Relaxed structures: C4H10Br2CuN10

In C4H10Br2CuN10, every Cu atom was replaced by Ag or Au. Each began in the structure of C4H10Br2CuN10, and the atoms and the lattice relaxed within its symmetry.

C4H10Br2AuN10 (P-1), unstable to distortion according to a learned potential, relaxed in rVV10:
{"group": "P-1", "cell": {"a": 5.229, "b": 6.851, "c": 9.175, "alpha": 79.41, "beta": 75.43, "gamma": 87.59}, "sites": [["Au", "1a", 0, 0, 0], ["Br", "2i", 0.011, 0.3606, 0.8084], ["C", "2i", 0.318, 0.7578, 0.4518], ["C", "2i", 0.4566, 0.7757, 0.804], ["H", "2i", 0.1804, 0.8648, 0.4098], ["H", "2i", 0.2431, 0.6061, 0.4676], ["H", "2i", 0.2639, 0.3645, 0.0991], ["H", "2i", 0.4751, 0.7279, 0.0243], ["H", "2i", 0.4843, 0.2304, 0.626], ["N", "2i", 0.1503, 0.8901, 0.6856], ["N", "2i", 0.2245, 0.8791, 0.8165], ["N", "2i", 0.3381, 0.7975, 0.5998], ["N", "2i", 0.4089, 0.2588, 0.0851], ["N", "2i", 0.4663, 0.2767, 0.3349]]}

C4H10Br2AuN10 (P-1), unstable to distortion according to a learned potential, relaxed in HSE06+D3(BJ):
{"group": "P-1", "cell": {"a": 5.268, "b": 6.863, "c": 9.126, "alpha": 79.76, "beta": 75.26, "gamma": 86.5}, "sites": [["Au", "1a", 0, 0, 0], ["Br", "2i", 0.0104, 0.3497, 0.8144], ["C", "2i", 0.3156, 0.756, 0.4565], ["C", "2i", 0.4514, 0.7732, 0.8058], ["H", "2i", 0.1786, 0.8629, 0.4152], ["H", "2i", 0.2456, 0.6066, 0.4692], ["H", "2i", 0.2703, 0.3658, 0.0993], ["H", "2i", 0.4732, 0.7291, 0.0239], ["H", "2i", 0.4892, 0.2318, 0.6209], ["N", "2i", 0.1503, 0.8862, 0.6894], ["N", "2i", 0.2222, 0.877, 0.8183], ["N", "2i", 0.3325, 0.7929, 0.6046], ["N", "2i", 0.4142, 0.2605, 0.0849], ["N", "2i", 0.475, 0.2804, 0.3318]]}
